Crystal record: Sr2RuBiO6 (Fm-3m)

Sr2RuBiO6 was modelled from Sr2FeBiO6 (Fm-3m) by replacing Fe by Ru.

We optimised the atoms and lattice with plane-wave PBEsol in VASP, keeping the symmetry. We then ran r2SCAN (VASP) on the result. For comparison we relaxed it with the machine-learned potential PET-OMat-S.

Computing times, on virtual CPUs of a shared server
Method | k-points | One run
PBEsol (VASP) | 7×7×7 | 4.8 min on 1 CPU
r2SCAN (VASP) | 7×7×7 | 6.1 min on 2 CPUs
PET-OMat-S | n/a | under 1 s on 1 CPU
One run is the wall time to compute the 10-atom cell from scratch, at fixed geometry with those k-points, plus any analysis of its bands, orbitals and charges, which differs between methods.

A machine-learned potential finds that this structure, once disturbed, distorts and gains at least 91 meV per atom. Spin-orbit coupling is left out of the properties listed below, though the crystal holds Bi. Bulk Sr2RuBiO6 was computed with parallel spins. At its relaxed geometry under PBEsol, one antiparallel start ends about 65 meV per magnetic atom lower, so the moment, gap and stability given are not the ground state's.

Property | PBEsol | PET-OMat-S | r2SCAN
Band gap (eV) | 0.00 | n/a | 0.33
Formation energy (eV/atom) | −1.835 | n/a | n/a
Spin moment per atom (μB) | 0.30 | n/a | 0.30
Volume per atom (Å³) | 14.56 | 14.99 | n/a

It has no band gap in PBEsol.

At 0 K, PET-OMat-S finds it unstable against strain.

The crystal is cubic, Fm-3m (No. 225), with a = 8.350 Å. Its sites are O 24e (0, 0, 0.268); Ru 4b (0, 0, 1/2); Sr 8c (1/4, 1/4, 1/4); Bi 4a (0, 0, 0). Bi has 6 O at 2.24 Å; Ru has 6 O at 1.94 Å.